VSn3S6Se2 (P2/m)

The starting structure is that of SnS2 (P-3m1), with 1/4 of the Sn replaced by V and 1/4 of the S replaced by Se in one ordered arrangement.

Method
VASP relaxed the cell in PBE+D3(BJ), with PBE PAW potentials (S, V_sv, Se, Sn_d), a 500 eV cutoff, Gaussian smearing of 0.1 eV.

Computing times, on virtual CPUs of a shared server
Method | k-points | One run
PBE+D3(BJ) (VASP) | 5×9×3 | 3.6 min on 8 CPUs
One run is the wall time to compute the 12-atom cell from scratch, at fixed geometry with those k-points, plus any analysis of its bands, orbitals and charges, which differs between methods.

The density of states is a broadened average over interpolated bands, and can be 20% or more from the value at the Fermi level itself. The formation energy's elemental references include the S8 molecule. The spins were started parallel, and another order may lie lower.

Structure
The crystal is monoclinic, P2/m (No. 10), with a = 6.393 Å, b = 3.581 Å, c = 11.527 Å, β = 90.8°. Its sites are S 2m (0.336, 0, 0.1293), 2m (0.354, 0, 0.6150), 2n (0.835, 1/2, 0.1295); V 1h (1/2, 1/2, 1/2); Se 2n (0.194, 1/2, 0.3630); Sn 1a (0, 0, 0), 1c (0, 0, 1/2), 1e (1/2, 1/2, 0).

Properties
Property | PBE+D3(BJ)
Formation energy (eV/atom) | −0.519
Spin moment per atom (μB) | 0.06
Volume per atom (Å³) | 21.99
Density of states within 0.4 eV of E_F (states/eV per atom) | 0.35

It has no band gap in PBE+D3(BJ).